Relaxed structures: Na3PN2O6

Films of Na3PN2O6 with (010) faces were cut to different thicknesses. Each has the bulk's composition, and bare surfaces. Indices refer to the conventional cell of the ordered crystal (Imm2). The in-plane lattice was held at the bulk's, and all atoms relaxed.

Na3PN2O6 (Imm2), relaxed in r2SCAN (VASP):
{"group": "Imm2", "cell": {"a": 5.559, "b": 10.352, "c": 5.76}, "sites": [["N", "4d", 0, 0.327, 0.1172], ["Na", "2a", 0, 0, 0.6332], ["Na", "4d", 0, 0.3327, 0.5723], ["O", "4c", 0.2243, 0, 0.9934], ["O", "8e", 0.1917, 0.3316, 0.9985], ["P", "2a", 0, 0, 0.1401]]}

Na3PN2O6 (Imm2), relaxed in PBEsol (Quantum ESPRESSO):
{"group": "Imm2", "cell": {"a": 5.589, "b": 10.568, "c": 5.801}, "sites": [["N", "4d", 0, 0.3266, 0.8863], ["Na", "2a", 0, 0, 0.3616], ["Na", "4d", 0, 0.3323, 0.4311], ["O", "4c", 0.2245, 0, 0.0019], ["O", "8e", 0.1906, 0.3315, 0.0031], ["P", "2a", 0, 0, 0.854]]}

The (010) surface of Na3PN2O6 (Imm2), 5.2 Å film, relaxed in r2SCAN (VASP):
12
Lattice="5.5581 0 0 0 5.7606 0 0 0 16.634" pbc="T T F"
N 0 0.634 6.567
O 1.068 5.716 6.595
O 4.49 5.716 6.595
Na 0 3.386 6.698
Na 2.779 0.759 8.317
O 1.538 2.857 8.317
O 4.02 2.857 8.317
P 2.779 3.713 8.317
Na 0 3.386 9.936
O 1.068 5.716 10.039
O 4.49 5.716 10.039
N 0 0.634 10.067

The (010) surface of Na3PN2O6 (Imm2), 5.2 Å film, relaxed in PBEsol (Quantum ESPRESSO):
12
Lattice="5.589 0 0 0 5.8011 0 0 0 16.634" pbc="T T F"
N 0 0.62 6.544
O 1.068 5.749 6.556
O 4.521 5.749 6.556
Na 0 3.392 6.672
Na 2.794 0.787 8.317
O 1.547 2.901 8.317
O 4.042 2.901 8.317
P 2.794 3.771 8.317
Na 0 3.392 9.962
N 0 0.62 10.09
O 1.068 5.749 10.078
O 4.521 5.749 10.078

The (010) surface of Na3PN2O6 (Imm2), 10.5 Å film, relaxed in r2SCAN (VASP):
24
Lattice="5.5581 0 0 0 5.7606 0 0 0 21.8833" pbc="T T F"
N 0 0.639 6.561
O 1.066 5.718 6.583
O 4.492 5.718 6.583
Na 0 3.432 6.801
Na 2.779 0.766 8.101
O 1.535 2.843 8.375
O 4.023 2.843 8.375
P 2.779 3.692 8.435
N 0 0.664 10.148
O 1.066 5.746 10.071
O 4.493 5.746 10.071
Na 0 3.286 10.166
Na 2.779 0.406 11.717
N 2.779 3.545 11.735
O 1.714 2.865 11.813
O 3.845 2.865 11.813
P 0 0.812 13.449
O 1.244 5.724 13.508
O 4.314 5.724 13.508
Na 0 3.646 13.782
Na 2.779 0.551 15.082
O 1.713 2.837 15.301
O 3.845 2.837 15.301
N 2.779 3.519 15.322

The (010) surface of Na3PN2O6 (Imm2), 10.5 Å film, relaxed in PBEsol (Quantum ESPRESSO):
24
Lattice="5.589 0 0 0 5.8011 0 0 0 21.8833" pbc="T T F"
N 0 0.645 6.483
O 1.066 5.77 6.489
O 4.523 5.77 6.489
Na 0 3.455 6.737
Na 2.794 0.804 8
O 1.543 2.889 8.334
O 4.046 2.889 8.334
P 2.794 3.752 8.412
O 1.065 5.758 10.064
O 4.524 5.758 10.064
N 0 0.625 10.167
Na 0 3.267 10.167
Na 2.794 0.366 11.716
N 2.794 3.526 11.717
O 1.729 2.857 11.819
O 3.86 2.857 11.819
P 0 0.851 13.471
O 1.251 5.79 13.549
O 4.338 5.79 13.549
Na 0 3.704 13.884
Na 2.794 0.555 15.146
O 1.728 2.869 15.395
O 3.861 2.869 15.395
N 2.794 3.545 15.4

The (010) surface of Na3PN2O6 (Imm2), 15.7 Å film, relaxed in r2SCAN (VASP):
36
Lattice="5.5581 0 0 0 5.7606 0 0 0 27.1327" pbc="T T F"
N 0 0.671 6.576
O 1.066 5.75 6.602
O 4.492 5.75 6.602
Na 0 3.47 6.794
Na 2.779 0.778 8.15
O 1.535 2.859 8.372
O 4.023 2.859 8.372
P 2.779 3.707 8.427
Na 0 3.248 10.145
O 1.066 5.725 10.113
O 4.492 5.725 10.113
N 0 0.645 10.167
Na 2.779 0.406 11.806
O 1.714 2.85 11.82
O 3.844 2.85 11.82
N 2.779 3.534 11.766
P 0 0.795 13.566
Na 0 3.646 13.566
O 1.248 5.711 13.566
O 4.31 5.711 13.566
Na 2.779 0.406 15.327
O 1.714 2.85 15.312
O 3.844 2.85 15.312
N 2.779 3.534 15.367
N 0 0.645 16.966
Na 0 3.248 16.988
O 1.066 5.725 17.02
O 4.492 5.725 17.02
P 2.779 3.707 18.705
O 1.535 2.859 18.761
O 4.023 2.859 18.761
Na 2.779 0.778 18.983
Na 0 3.47 20.339
O 1.066 5.75 20.531
O 4.492 5.75 20.531
N 0 0.671 20.556

The (010) surface of Na3PN2O6 (Imm2), 15.7 Å film, relaxed in PBEsol (Quantum ESPRESSO):
36
Lattice="5.589 0 0 0 5.8011 0 0 0 27.1327" pbc="T T F"
N 0 0.664 6.463
O 1.066 5.789 6.47
O 4.523 5.789 6.47
Na 0 3.47 6.698
Na 2.794 0.822 8.006
O 1.544 2.912 8.296
O 4.045 2.912 8.296
P 2.794 3.775 8.372
N 0 0.636 10.127
Na 0 3.265 10.105
O 1.066 5.764 10.062
O 4.523 5.764 10.062
N 2.794 3.531 11.716
Na 2.794 0.379 11.77
O 1.73 2.856 11.796
O 3.859 2.856 11.796
P 0 0.805 13.566
Na 0 3.667 13.566
O 1.257 5.75 13.566
O 4.332 5.75 13.566
O 1.73 2.856 15.337
O 3.859 2.856 15.337
Na 2.794 0.379 15.363
N 2.794 3.531 15.417
N 0 0.636 17.006
Na 0 3.265 17.028
O 1.066 5.764 17.071
O 4.523 5.764 17.071
O 1.544 2.912 18.837
O 4.045 2.912 18.837
P 2.794 3.775 18.761
Na 2.794 0.822 19.127
Na 0 3.47 20.435
N 0 0.664 20.67
O 1.066 5.789 20.663
O 4.523 5.789 20.663
